Relaxed structures: Ga4SbAs3

The amount of S in Ga4SbAs3 was varied, by putting it in place of one As atom in cells of 32 and 16 atoms. In each cell the atoms and the lattice relaxed.

S substituting for As in Ga4SbAs3 (P-43m), 8.33% S, relaxed in PBEsol (GPAW):
{"group": "I-42m", "cell": {"a": 11.594, "c": 11.654}, "sites": [["As", "2a", 0, 0, 0], ["As", "4c", 0, 0.5, 0], ["As", "16j", 0.0014, 0.2494, 0.2499], ["Ga", "8i", 0.1209, 0.1209, 0.6307], ["Ga", "8i", 0.1217, 0.1217, 0.1279], ["Ga", "16j", 0.1205, 0.379, 0.8707], ["S", "2b", 0, 0, 0.5], ["Sb", "8i", 0.2485, 0.2485, 0.4988]]}

S substituting for As in Ga4SbAs3 (P-43m), 16.7% S, relaxed in PBEsol (GPAW) (doubtful: the k-mesh, or the interpolation on it, may be too coarse):
{"group": "I-4m2", "cell": {"a": 8.185, "c": 11.697}, "sites": [["As", "2d", 0, 0.5, 0.75], ["As", "8g", 0.2475, 0.2475, 0.5], ["Ga", "8i", 0, 0.258, 0.118], ["Ga", "8i", 0, 0.2588, 0.6222], ["S", "2c", 0, 0.5, 0.25], ["Sb", "4e", 0, 0, 0.2495]]}
